Relaxed structures: La2NiPtO6

One point defect at a time was put into La2NiPtO6: O vacancy (site 3 of 3); La vacancy. The perfect cell has 40 atoms. Its lattice was held, and the atoms relaxed.

La2NiPtO6 (P21/c), spin-polarized, relaxed in PBEsol:
{"group": "P2_1/c", "cell": {"a": 5.49, "b": 5.67, "c": 9.541, "beta": 124.88}, "sites": [["La", "4e", 0.2357, 0.0569, 0.7493], ["Ni", "2a", 0, 0, 0], ["O", "4e", 0.1547, 0.2042, 0.4533], ["O", "4e", 0.2524, 0.7049, 0.4529], ["O", "4e", 0.3374, 0.02, 0.2486], ["Pt", "2d", 0.5, 0, 0.5]]}

A neutral O vacancy (site 3 of 3) in La2NiPtO6 (P21/c), 40-atom cell, spin-polarized, relaxed in r2SCAN:
39
Lattice="5.5635 5.6605 0.0014 -5.5635 5.6605 -0.0014 -5.5436 0 7.8957" pbc="T T T"
Pt -2.775 2.832 0.022
O 3.925 4.504 0.266
O -1.104 7.343 0.258
O -1.141 1.676 0.395
O -1.649 4.481 0.396
La 2.83 5.89 1.949
La -0.134 8.796 1.938
O -3.331 2.663 1.953
La 0.05 3.064 1.997
O 0.482 5.507 1.98
O -5.073 5.592 1.985
La -2.701 6.011 1.964
O -3.24 8.362 2.117
O -1.118 7.297 3.577
O -1.614 10.157 3.569
O -1.129 1.694 3.686
O -1.668 4.506 3.693
Ni -2.815 2.83 3.83
Pt -5.561 5.665 3.967
Pt 0.01 5.656 3.963
Ni -2.796 8.476 4.001
O -3.9 1.174 4.307
O -4.395 4.005 4.321
O -3.97 6.848 4.409
O -4.437 9.67 4.384
La -5.487 2.553 5.932
La -8.414 5.349 5.926
La -2.843 5.421 5.933
O -6.053 5.758 5.921
O -0.474 5.766 5.918
La -5.498 8.192 5.975
O -2.27 8.588 5.957
O -4.353 4.003 7.452
O -9.433 6.843 7.467
O -3.895 6.849 7.525
Pt -2.69 2.837 7.648
O -4.4 9.644 7.551
Ni -5.54 0.014 7.882
Ni -5.541 5.639 7.883

A neutral O vacancy (site 3 of 3) in La2NiPtO6 (P21/c), 40-atom cell, spin-polarized, relaxed in PBEsol:
39
Lattice="5.4903 5.6696 0.006 -5.4903 5.6696 -0.006 -5.4641 0 7.821" pbc="T T T"
Pt -2.738 2.841 0.019
O 3.845 4.528 0.279
O -1.073 7.363 0.269
O -1.097 1.687 0.395
O -1.633 4.504 0.4
O -3.299 2.678 1.946
O 0.498 5.518 1.945
O -4.997 5.591 1.946
La -2.651 6.043 1.947
La 2.817 5.964 1.943
La -0.148 8.852 1.924
La 0.037 3.119 1.974
O -3.186 8.373 2.094
O -1.084 7.325 3.54
O -1.624 10.183 3.536
O -1.096 1.721 3.636
O -1.668 4.517 3.638
Ni -2.768 2.835 3.824
Pt -5.485 5.676 3.924
Pt 0.017 5.661 3.924
Ni -2.753 8.487 3.965
O -3.814 1.17 4.273
O -4.35 3.99 4.287
O -4.39 9.659 4.333
O -3.88 6.852 4.361
La -5.393 2.5 5.87
La -8.306 5.32 5.861
La -2.825 5.375 5.873
O -5.976 5.784 5.88
O -0.481 5.759 5.879
La -5.416 8.171 5.914
O -2.221 8.61 5.886
O -4.322 3.99 7.38
O -9.284 6.839 7.388
O -3.824 6.849 7.441
O -4.364 9.656 7.473
Pt -2.655 2.84 7.599
Ni -5.465 0.011 7.81
Ni -5.458 5.654 7.81

A neutral La vacancy in La2NiPtO6 (P21/c), 40-atom cell, spin-polarized, relaxed in r2SCAN:
39
Lattice="5.5635 5.6605 0.0014 -5.5635 5.6605 -0.0014 -5.5436 0 7.8957" pbc="T T T"
Pt 2.738 2.838 0.027
Pt -2.753 2.859 0.011
Ni -5.523 5.65 0.031
Ni 0.004 5.567 0.063
O -1.324 1.518 0.224
O -1.722 4.553 0.187
O -1.195 7.296 0.207
O 3.923 4.454 0.367
O -3.243 2.775 1.98
O -5.069 5.423 1.97
La -2.7 5.833 2.002
O 0.409 5.863 1.976
La 2.847 5.958 1.998
O -2.971 8.243 1.96
La -0.1 8.626 1.96
O -1.58 10.104 3.565
O -1.144 7.271 3.703
O -1.267 1.47 3.761
O -1.704 4.577 3.782
Ni -2.738 2.887 3.921
Pt -5.535 5.645 3.915
Pt 0.018 5.625 3.933
Ni -2.84 8.5 3.916
O -3.963 1.201 4.27
O -4.409 4.011 4.292
O -3.933 6.825 4.296
O -4.307 9.758 4.378
O -2.334 2.936 5.947
La -8.337 5.458 5.884
O -5.927 5.711 5.907
O -0.375 5.736 5.924
La -5.502 8.234 5.878
O -2.314 8.583 5.919
La -5.495 2.579 5.959
La -2.775 5.476 5.959
O -4.285 4.101 7.479
O -9.51 6.868 7.501
O -4.367 9.659 7.541
O -3.977 6.939 7.556

A neutral La vacancy in La2NiPtO6 (P21/c), 40-atom cell, spin-polarized, relaxed in PBEsol:
39
Lattice="5.4903 5.6696 0.006 -5.4903 5.6696 -0.006 -5.4641 0 7.821" pbc="T T T"
Pt -2.688 2.877 0.036
Ni 0.014 11.312 0.004
Ni 0.017 5.582 0.064
O -1.678 4.618 0.165
O -1.13 7.326 0.16
O -1.183 1.578 0.286
O 3.842 4.493 0.345
O -5.048 5.417 1.919
La -2.705 5.892 1.933
O 0.416 5.889 1.913
La -0.125 8.653 1.944
O -3.187 2.778 2.018
La 2.867 6.016 1.98
O -2.857 8.239 1.95
O -1.567 10.093 3.538
O -1.727 4.562 3.694
O -1.146 7.27 3.669
O -1.391 1.387 3.894
Ni -2.698 2.898 3.884
Pt -5.444 5.63 3.89
Pt -0.002 5.598 3.872
Ni -2.798 8.51 3.869
O -3.96 1.23 4.243
O -3.87 6.858 4.25
O -4.327 3.972 4.252
O -4.229 9.763 4.326
O -2.294 3.001 5.815
La -8.194 5.466 5.783
La -5.397 8.228 5.838
La -5.422 2.526 5.926
La -2.77 5.466 5.893
O -0.386 5.728 5.874
O -5.791 5.754 5.91
O -2.293 8.603 5.867
O -4.268 4.12 7.394
O -9.35 6.84 7.424
O -3.879 6.928 7.513
O -4.336 9.674 7.496
Pt -2.766 2.85 7.819
